Hf2Zr3BN4 (C2/m)

Hf2Zr3BN4 was built from Hf5BN4 (I4/m) by replacing 60% of the Hf by Zr in an ordered pattern.

Method
VASP relaxed the cell in r2SCAN, with PBE PAW potentials (B, N, Zr_sv, Hf_pv), a 520 eV cutoff, Gaussian smearing of 0.1 eV. A copy was also relaxed with PBEsol (VASP) and the machine-learned potential PET-MAD-S 1.6.

Computing times, on virtual CPUs of a shared Intel Xeon server
Method | k-points | One run
r2SCAN (VASP) | 8×8×8 | not given
r2SCAN (GPAW) | 8×8×8 | 14 min on 8 CPUs
PBEsol (VASP) | 8×8×8 | not given
SCAN (VASP) | 8×8×8 | not given
SCAN+rVV10 (VASP) | 8×8×8 | not given
PET-MAD-S 1.6 | n/a | under 1 s on 1 CPU
One run is the wall time to compute the 10-atom cell from scratch, at fixed geometry with those k-points, plus any analysis of its bands, orbitals and charges, which differs between methods.

The density of states is a broadened average over interpolated bands, and can be 20% or more from the value at the Fermi level itself.

Structure
The crystal is monoclinic (C2/m). Its primitive cell in JSON:
{"lattice_angstrom": [[-3.6629, 3.6632, 2.2992], [3.6629, -3.6632, 2.2992], [3.6538, 3.6541, -2.2992]], "species": ["B", "N", "N", "N", "N", "Zr", "Zr", "Zr", "Hf", "Hf"], "fractional": [[0.5, 0.5, 0.0], [0.1066, 0.6999, 0.8065], [0.8934, 0.3001, 0.1935], [0.3081, 0.0984, 0.4065], [0.6919, 0.9016, 0.5935], [0.0, 0.0, 0.0], [0.1997, 0.4005, 0.6002], [0.8003, 0.5995, 0.3998], [0.599, 0.1991, 0.7981], [0.401, 0.8009, 0.2019]]}

Stability
At 0 K, PET-MAD-S 1.6 finds no imaginary vibration in a supercell of 80 atoms.

Properties
Formation energy (eV/atom): r2SCAN gives −1.779, PBEsol gives −1.734, PET-MAD-S 1.6 gives −1.750
Volume per atom (Å³): r2SCAN gives 12.31, PBEsol gives 12.06, PET-MAD-S 1.6 gives 12.45
Bulk modulus (GPa): PET-MAD-S 1.6 gives 212
Density of states within 0.4 eV of E_F (states/eV per atom): r2SCAN gives 0.25, PBEsol gives 0.27

It has no band gap in r2SCAN, and the states at the Fermi level are mainly Zr d and Hf d.